Computed properties of CuRu3Al2 (P-3m1)

CuRu3Al2 was derived from NbRu3Al2 (P-3m1; itself made from RuAl by substitution) by replacing Nb by Cu.

Structure relaxed by PBEsol in a DFT program. Relaxed separately: the machine-learned potential PET-OMAD-S.

Computing times, on virtual CPUs of a shared Intel Xeon (Granite Rapids) server
Method | k-points | One run
PBEsol | 11×11×8 | 48 s on 1 CPU
r2SCAN | 11×11×8 | 1.7 min on 1 CPU
PET-OMAD-S | n/a | under 1 s on 1 CPU
One run is the wall time to compute the 6-atom cell from scratch, at fixed geometry with those k-points, plus any analysis of its bands, orbitals and charges, which differs between methods.

The plasma energy is the unscreened one, from the bands' slopes on the Fermi surface, which was sampled on a fine grid of its own, and not on the k-mesh. It is not the plasmon's energy, which is shifted by transitions between bands. Among metals that have been measured, Drude fits to optical data mostly come within 10% of such values for simple and noble metals. They are up to about 40% lower for transition metals and their compounds, and lower still for strongly correlated ones. The mean over directions is a root mean square. The resistivity is only the part that phonons cause in a perfect, ordered crystal, by the Boltzmann equation with harmonic phonons and no thermal expansion. In tests, half of 39 compounds measured 1.2 to 2 times PBEsol's, in part from their defects. A third measured more, carbides often several times as much, and a few somewhat less. The mean over directions is the inverse of the mean conductivity, and is near a polycrystal's value.

{"space_group": "P-3m1 (No. 164)", "abc_angstrom": [4.189, 4.189, 5.11], "angles": [90, 90, 120], "sites": [["Al", "2d", 0.6667, 0.3333, 0.3366], ["Cu", "1a", 0, 0, 0], ["Ru", "2d", 0.3333, 0.6667, 0.1595], ["Ru", "1b", 0, 0, 0.5]]}

At 0 K, PBEsol finds no imaginary vibration in a supercell of 108 atoms.

Property | PBEsol | PET-OMAD-S
Formation energy (eV/atom) | −0.257 | −0.239
Volume per atom (Å³) | 12.95 | 12.92
Resistivity from phonons at 300 K (mean over directions), in μΩ cm | 26.8 | n/a
Drude plasma energy (mean over directions), in eV | 4.69 | n/a

It has no band gap in PBEsol, and the states at the Fermi level are mainly Ru d.